Relaxed structures: AuAlO3

In AuAlO3, every Al atom was replaced by Sc or Ga. Each began in the structure of AuAlO3, and the atoms and the lattice relaxed within its symmetry.

AuAlO3 (C2/c), unstable to distortion according to a learned potential, relaxed in PBEsol (VASP):
{"group": "C2/c", "cell": {"a": 3.831, "b": 10.349, "c": 5.872, "beta": 104.4}, "sites": [["Al", "4e", 0, 0.4741, 0.75], ["Au", "4d", 0.25, 0.25, 0.5], ["O", "4e", 0, 0.1229, 0.25], ["O", "8f", 0.1007, 0.3945, 0.0514]]}

AuScO3 (C2/c), relaxed in PBEsol (VASP):
{"group": "C2/c", "cell": {"a": 3.896, "b": 10.503, "c": 6.464, "beta": 106.42}, "sites": [["Au", "4d", 0.25, 0.25, 0.5], ["O", "4e", 0, 0.1376, 0.25], ["O", "8f", 0.1135, 0.3884, 0.0615], ["Sc", "4e", 0, 0.4664, 0.75]]}

AuGaO3 (C2/c), unstable to distortion according to a learned potential, relaxed in PBEsol (VASP):
{"group": "C2/c", "cell": {"a": 3.949, "b": 10.415, "c": 6.04, "beta": 105.72}, "sites": [["Au", "4d", 0.25, 0.25, 0.5], ["Ga", "4e", 0, 0.4733, 0.75], ["O", "4e", 0, 0.1289, 0.25], ["O", "8f", 0.1073, 0.3893, 0.0527]]}

AuGaO3 (C2/c), held on the lattice of AuAlO3, relaxed in PBEsol (VASP):
{"group": "C2/c", "cell": {"a": 3.831, "b": 10.35, "c": 5.872, "beta": 104.4}, "sites": [["Au", "4d", 0.25, 0.25, 0.5], ["Ga", "4e", 0, 0.4736, 0.75], ["O", "4e", 0, 0.1264, 0.25], ["O", "8f", 0.1182, 0.3888, 0.0553]]}
